Relaxed structures: SrZnGa

In SrZnGa, every Sr atom was replaced by Mg, Ba or La. Each began in the structure of SrZnGa, and the atoms and the lattice relaxed within its symmetry.

SrZnGa (P63/mmc), relaxed in PBEsol (our DFT code):
{"group": "P6_3/mmc", "cell": {"a": 4.491, "c": 8.237}, "sites": [["Ga", "2d", "1/3", "2/3", 0.75], ["Sr", "2a", 0, 0, 0], ["Zn", "2c", "1/3", "2/3", 0.25]]}

SrZnGa (P63/mmc), relaxed in AM05 (VASP):
{"group": "P6_3/mmc", "cell": {"a": 4.508, "c": 8.255}, "sites": [["Ga", "2d", "1/3", "2/3", 0.75], ["Sr", "2a", 0, 0, 0], ["Zn", "2c", "1/3", "2/3", 0.25]]}

SrZnGa (P63/mmc), relaxed in vdW-DF3-opt1 (Quantum ESPRESSO):
{"group": "P6_3/mmc", "cell": {"a": 4.487, "c": 8.172}, "sites": [["Ga", "2d", "1/3", "2/3", 0.75], ["Sr", "2a", 0, 0, 0], ["Zn", "2c", "1/3", "2/3", 0.25]]}

SrZnGa (P63/mmc), relaxed in HSEsol (our DFT code) (doubtful: it relaxed to a cell whose proportions differ from the given one's by over 8%):
{"group": "P6_3/mmc", "cell": {"a": 4.585, "c": 7.92}, "sites": [["Ga", "2d", "1/3", "2/3", 0.75], ["Sr", "2a", 0, 0, 0], ["Zn", "2c", "1/3", "2/3", 0.25]]}

MgZnGa (P63/mmc), unstable to distortion according to a learned potential, relaxed in PBEsol (our DFT code):
{"group": "P6_3/mmc", "cell": {"a": 4.353, "c": 6.275}, "sites": [["Ga", "2d", "1/3", "2/3", 0.75], ["Mg", "2a", 0, 0, 0], ["Zn", "2c", "1/3", "2/3", 0.25]]}

MgZnGa (P63/mmc), unstable to distortion according to a learned potential, relaxed in AM05 (VASP):
{"group": "P6_3/mmc", "cell": {"a": 4.364, "c": 6.246}, "sites": [["Ga", "2d", "1/3", "2/3", 0.75], ["Mg", "2a", 0, 0, 0], ["Zn", "2c", "1/3", "2/3", 0.25]]}

MgZnGa (P63/mmc), unstable to distortion according to a learned potential, relaxed in vdW-DF3-opt1 (Quantum ESPRESSO):
{"group": "P6_3/mmc", "cell": {"a": 4.298, "c": 6.486}, "sites": [["Ga", "2d", "1/3", "2/3", 0.75], ["Mg", "2a", 0, 0, 0], ["Zn", "2c", "1/3", "2/3", 0.25]]}

MgZnGa (P63/mmc), unstable to distortion according to a learned potential, relaxed in HSEsol (our DFT code):
{"group": "P6_3/mmc", "cell": {"a": 4.331, "c": 6.432}, "sites": [["Ga", "2d", "1/3", "2/3", 0.75], ["Mg", "2a", 0, 0, 0], ["Zn", "2c", "1/3", "2/3", 0.25]]}

MgZnGa (P63/mmc), unstable to distortion according to a learned potential, relaxed in HSE06 (our DFT code):
{"group": "P6_3/mmc", "cell": {"a": 4.385, "c": 6.491}, "sites": [["Ga", "2d", "1/3", "2/3", 0.75], ["Mg", "2a", 0, 0, 0], ["Zn", "2c", "1/3", "2/3", 0.25]]}

BaZnGa (P63/mmc), relaxed in AM05 (VASP):
{"group": "P6_3/mmc", "cell": {"a": 4.364, "c": 10.112}, "sites": [["Ba", "2a", 0, 0, 0], ["Ga", "2d", "1/3", "2/3", 0.75], ["Zn", "2c", "1/3", "2/3", 0.25]]}

BaZnGa (P63/mmc), relaxed in vdW-DF3-opt1 (Quantum ESPRESSO):
{"group": "P6_3/mmc", "cell": {"a": 4.351, "c": 10.044}, "sites": [["Ba", "2a", 0, 0, 0], ["Ga", "2d", "1/3", "2/3", 0.75], ["Zn", "2c", "1/3", "2/3", 0.25]]}

BaZnGa (P63/mmc), relaxed in HSEsol (our DFT code):
{"group": "P6_3/mmc", "cell": {"a": 4.384, "c": 10.209}, "sites": [["Ba", "2a", 0, 0, 0], ["Ga", "2d", "1/3", "2/3", 0.75], ["Zn", "2c", "1/3", "2/3", 0.25]]}

LaZnGa (P63/mmc), unstable to distortion according to a learned potential, relaxed in AM05 (VASP):
{"group": "P6_3/mmc", "cell": {"a": 4.486, "c": 7.745}, "sites": [["Ga", "2d", "1/3", "2/3", 0.75], ["La", "2a", 0, 0, 0], ["Zn", "2c", "1/3", "2/3", 0.25]]}

LaZnGa (P63/mmc), unstable to distortion according to a learned potential, relaxed in vdW-DF3-opt1 (Quantum ESPRESSO):
{"group": "P6_3/mmc", "cell": {"a": 4.468, "c": 7.804}, "sites": [["Ga", "2d", "1/3", "2/3", 0.75], ["La", "2a", 0, 0, 0], ["Zn", "2c", "1/3", "2/3", 0.25]]}

LaZnGa (P63/mmc), unstable to distortion according to a learned potential, relaxed in HSEsol (our DFT code):
{"group": "P6_3/mmc", "cell": {"a": 4.49, "c": 7.861}, "sites": [["Ga", "2d", "1/3", "2/3", 0.75], ["La", "2a", 0, 0, 0], ["Zn", "2c", "1/3", "2/3", 0.25]]}

BaZnGa (P63/mmc), held on the lattice of SrZnGa, relaxed in r2SCAN (our DFT code):
{"group": "P6_3/mmc", "cell": {"a": 4.491, "c": 8.584}, "sites": [["Ba", "2a", 0, 0, 0], ["Ga", "2d", "1/3", "2/3", 0.75], ["Zn", "2c", "1/3", "2/3", 0.25]]}

BaZnGa (P63/mmc), held on the lattice of SrZnGa, relaxed in PBEsol (our DFT code):
{"group": "P6_3/mmc", "cell": {"a": 4.491, "c": 8.237}, "sites": [["Ba", "2a", 0, 0, 0], ["Ga", "2d", "1/3", "2/3", 0.75], ["Zn", "2c", "1/3", "2/3", 0.25]]}

BaZnGa (P63/mmc), held on the lattice of SrZnGa, relaxed in AM05 (VASP):
{"group": "P6_3/mmc", "cell": {"a": 4.508, "c": 8.255}, "sites": [["Ba", "2a", 0, 0, 0], ["Ga", "2d", "1/3", "2/3", 0.75], ["Zn", "2c", "1/3", "2/3", 0.25]]}

BaZnGa (P63/mmc), held on the lattice of SrZnGa, relaxed in vdW-DF3-opt1 (Quantum ESPRESSO):
{"group": "P6_3/mmc", "cell": {"a": 4.487, "c": 8.172}, "sites": [["Ba", "2a", 0, 0, 0], ["Ga", "2d", "1/3", "2/3", 0.75], ["Zn", "2c", "1/3", "2/3", 0.25]]}

BaZnGa (P63/mmc), held on the lattice of SrZnGa, relaxed in HSEsol (our DFT code) (doubtful: it relaxed to a cell whose proportions differ from the given one's by over 8%):
{"group": "P6_3/mmc", "cell": {"a": 4.585, "c": 7.92}, "sites": [["Ba", "2a", 0, 0, 0], ["Ga", "2d", "1/3", "2/3", 0.75], ["Zn", "2c", "1/3", "2/3", 0.25]]}

BaZnGa (P63/mmc), held on the lattice of SrZnGa, relaxed in HSE06 (our DFT code) (doubtful: it relaxed to a cell whose proportions differ from the given one's by over 8%):
{"group": "P6_3/mmc", "cell": {"a": 4.643, "c": 8.065}, "sites": [["Ba", "2a", 0, 0, 0], ["Ga", "2d", "1/3", "2/3", 0.75], ["Zn", "2c", "1/3", "2/3", 0.25]]}
